SiTeS (I212121)

This crystal was modelled from SiS2 (I-42d) by replacing 50% of the S by Te in an ordered pattern.

Structure relaxed by PBE in the program GPAW. Also run on that structure: the hybrid r2SCANh (VASP) and mBJ (VASP). Relaxed separately: the machine-learned potential SevenNet-l3i5.

Computing times, on virtual CPUs of a shared server
Method | k-points | One run
PBE (GPAW) | 6×6×6 | 57 s on 2 CPUs
mBJ (VASP) | 6×6×6 | not given
r2SCANh (VASP) | 4×4×4 | not given
SevenNet-l3i5 | n/a | under 1 s on 1 CPU
One run is the wall time to compute the 6-atom cell from scratch, at fixed geometry with those k-points, plus any analysis of its bands, orbitals and charges, which differs between methods.

Spin-orbit coupling is left out of the properties listed below, though the crystal holds Te. The formation energy's elemental references include the S8 molecule.

The crystal is orthorhombic (I212121). Its primitive cell in POSCAR format:
SiTeS
1.0
-3.2146 2.8959 4.7409
3.2146 -2.8959 4.7409
3.2146 2.8959 -4.7409
Si Te S
2 2 2
Direct
0.741 0.241 0.5
0.009 0.009 0
0.1302 0.125 0.5052
0.6198 0.625 0.4948
0.875 0.3127 0.9377
0.375 0.9373 0.0623

Si has 2 S at 2.18 and 2 Te at 2.53 Å.

Band gap (eV): PBE gives 1.16, r2SCANh gives 1.99, mBJ gives 1.65
Formation energy (eV/atom): PBE gives −0.306, SevenNet-l3i5 gives −0.317
Volume per atom (Å³): PBE gives 29.42, SevenNet-l3i5 gives 29.45
Bulk modulus (GPa): PBE gives 18, SevenNet-l3i5 gives 17
Harmonic-mean electron mass (m_e): PBE gives 0.545, mBJ gives 0.553
Harmonic-mean hole mass (m_e): PBE gives 0.76, mBJ gives 0.91
Shear modulus (GPa): PBE gives 14, SevenNet-l3i5 gives 12
Debye temperature from elasticity (K): PBE gives 209, SevenNet-l3i5 gives 197

In PBE the gap is direct; the valence edge is mainly Te p; the conduction edge is mainly Te p and Si s.

At 0 K, PBE finds no imaginary vibration at the zone centre. Its PBE energy of mixing from SiS2 and SiTe2 in the I-42d structure is +31 meV/atom.